Relaxed structures: TlInSe2

In TlInSe2, every Tl atom was replaced by Al, K or Cs. Each began in the structure of TlInSe2, and the atoms and the lattice relaxed within its symmetry.

AlInSe2 (I4/mcm), unstable to distortion according to a learned potential, relaxed in LDA (Quantum ESPRESSO):
{"group": "I4/mcm", "cell": {"a": 7.408, "c": 6.599}, "sites": [["Al", "4a", 0, 0, 0.25], ["In", "4b", 0, 0.5, 0.25], ["Se", "8h", 0.1932, 0.3068, 0]]}

KInSe2 (I4/mcm), relaxed in LDA (Quantum ESPRESSO):
{"group": "I4/mcm", "cell": {"a": 7.81, "c": 6.781}, "sites": [["In", "4b", 0, 0.5, 0.25], ["K", "4a", 0, 0, 0.25], ["Se", "8h", 0.1779, 0.3221, 0]]}

CsInSe2 (I4/mcm), relaxed in LDA (Quantum ESPRESSO):
{"group": "I4/mcm", "cell": {"a": 8.334, "c": 6.979}, "sites": [["Cs", "4a", 0, 0, 0.25], ["In", "4b", 0, 0.5, 0.25], ["Se", "8h", 0.1636, 0.3364, 0]]}

CsInSe2 (I4/mcm), held on the lattice of TlInSe2, relaxed in PBEsol (VASP):
{"group": "I4/mcm", "cell": {"a": 7.987, "c": 6.814}, "sites": [["Cs", "4a", 0, 0, 0.25], ["In", "4b", 0, 0.5, 0.25], ["Se", "8h", 0.1724, 0.3276, 0]]}

CsInSe2 (I4/mcm), held on the lattice of TlInSe2, relaxed in LDA (Quantum ESPRESSO):
{"group": "I4/mcm", "cell": {"a": 7.822, "c": 6.713}, "sites": [["Cs", "4a", 0, 0, 0.25], ["In", "4b", 0, 0.5, 0.25], ["Se", "8h", 0.1749, 0.3251, 0]]}
